Relaxed structures: Ti3TaMn4

In Ti3TaMn4, every Ta atom was replaced by Nb, Mo or Hf. Each began in the structure of Ti3TaMn4, and the atoms and the lattice relaxed within its symmetry.

Ti3TaMn4 (Fmmm), relaxed in PBEsol:
{"group": "Fmmm", "cell": {"a": 5.927, "b": 8.383, "c": 16.763}, "sites": [["Mn", "8d", 0.25, 0, 0.25], ["Mn", "8g", 0.2489, 0, 0], ["Mn", "16j", 0.25, 0.25, 0.125], ["Ta", "8i", 0, 0, 0.3753], ["Ti", "8c", 0, 0.25, 0.25], ["Ti", "8h", 0, 0.2473, 0], ["Ti", "8i", 0, 0, 0.1253]]}

Ti3HfMn4 (Fmmm), held on the lattice of Ti3TaMn4, relaxed in PBEsol:
{"group": "Fmmm", "cell": {"a": 5.927, "b": 8.383, "c": 16.763}, "sites": [["Hf", "8i", 0, 0, 0.1241], ["Mn", "8d", 0.25, 0, 0.25], ["Mn", "8g", 0.2402, 0, 0.5], ["Mn", "16j", 0.25, 0.25, 0.125], ["Ti", "8c", 0, 0.25, 0.25], ["Ti", "8h", 0, 0.2457, 0.5], ["Ti", "8i", 0, 0, 0.3744]]}
